Crystal record: CsTlTiCl6 (P3m1)

This crystal was modelled from Tl2TiF6 (P-3m1) by replacing 50% of the Tl by Cs in an ordered pattern, then replacing F by Cl.

PBEsol: plane-wave DFT (VASP), gave the structure
HSE06: hybrid DFT (VASP), at the PBEsol geometry
PET-MAD-S 1.6: machine-learned potential, relaxed for itself

Computing times, on virtual CPUs of a shared server
Method | k-points | One run
PBEsol (VASP) | 4×4×4 | not given
r2SCAN (GPAW) | 4×4×4 | 2.9 min on 4 CPUs
HSE06 (VASP) | 2×2×2 | not given
PET-MAD-S 1.6 | n/a | 1 s on 1 CPU
One run is the wall time to compute the 9-atom cell from scratch, at fixed geometry with those k-points, plus any analysis of its bands, orbitals and charges, which differs between methods.

The HSE06 k-mesh misses a band edge, which was reached by a step of 0.09 eV along the PBEsol bands. Spin-orbit coupling is left out of the properties listed below, though the crystal holds Tl.

The crystal is trigonal (P3m1). Its primitive cell in fractional coordinates:
a, b, c = 6.957, 6.957, 5.964 Å; α, β, γ = 90°, 90°, 120°
Cl 0.8408 0.1592 0.7634
Cl 0.8408 0.6816 0.7634
Cl 0.3184 0.1592 0.7634
Cl 0.159 0.841 0.2119
Cl 0.159 0.3179 0.2119
Cl 0.6821 0.841 0.2119
Ti 0 0 0.9815
Cs 0.6667 0.3333 0.267
Tl 0.3333 0.6667 0.8253

Ti has 6 Cl at 2.32 to 2.36 Å.

Band gap (eV): PBEsol gives 2.18, HSE06 gives 3.35
Formation energy (eV/atom): PBEsol gives −1.638, PET-MAD-S 1.6 gives −1.887
Volume per atom (Å³): PBEsol gives 27.78, PET-MAD-S 1.6 gives 28.80
Bulk modulus (GPa): PBEsol gives 10, PET-MAD-S 1.6 gives 12
Harmonic-mean electron mass (m_e): PBEsol gives 2.246

In PBEsol the valence edge is mainly Cl p; the conduction edge is mainly Ti d. Local-orbital PBE in the program CP2K disagrees on the volume per atom, giving 32.53 Å³.

At 0 K, PBEsol finds a vibration that is very soft or unstable, though PBEsol in the program GPAW finds no imaginary vibration at the zone centre.